Computed properties of Mg3CuO4 (C2/m)

This crystal was modelled from Mg3ZnO4 (C2/m; itself made from MgO by substitution) by replacing Zn by Cu.

The geometry is from PBE (VASP, 520 eV cutoff) under symmetry constraints. Values from the machine-learned potential MACE-MPA-0 follow a separate relaxation.

Computing times, on virtual CPUs of a shared server
Method | k-points | One run
PBE (VASP) | 12×12×7 | 4.6 min on 6 CPUs
MACE-MPA-0 | n/a | under 1 s on 1 CPU
One run is the wall time to compute the 8-atom cell from scratch, at fixed geometry with those k-points, plus any analysis of its bands, orbitals and charges, which differs between methods.

A machine-learned potential finds that this structure, once disturbed, distorts and gains at least 13 meV per atom. The density of states is a broadened average over interpolated bands, and can be 20% or more from the value at the Fermi level itself. PBE often misses the gap of magnetic compounds like this one. Bulk Mg3CuO4 was computed with parallel spins. At its relaxed geometry under PBE, one antiparallel start ends within 15 meV per magnetic atom, so the true order is left open.

The crystal is monoclinic (C2/m). Its primitive cell in POSCAR format:
Mg3CuO4
1.0
5.0295 -1.5244 -0.0779
5.0295 1.5244 -0.0779
-0.9947 0 5.0632
O Mg Cu
4 3 1
Direct
0.1231 0.1231 0.3682
0.632 0.632 0.8615
0.8769 0.8769 0.6318
0.368 0.368 0.1385
0.5 0.5 0.5
0.746 0.746 0.2434
0.254 0.254 0.7566
0 0 0

At 0 K, MACE-MPA-0 finds it unstable against strain.

Property | PBE | MACE-MPA-0
Formation energy (eV/atom) | −2.118 | −2.223
Spin moment per atom (μB) | 0.13 | n/a
Volume per atom (Å³) | 9.68 | 9.69
Density of states at E_F (states/eV per atom) | 0.32 | n/a

It has no band gap in PBE, and the states at the Fermi level are mainly Cu d and O p.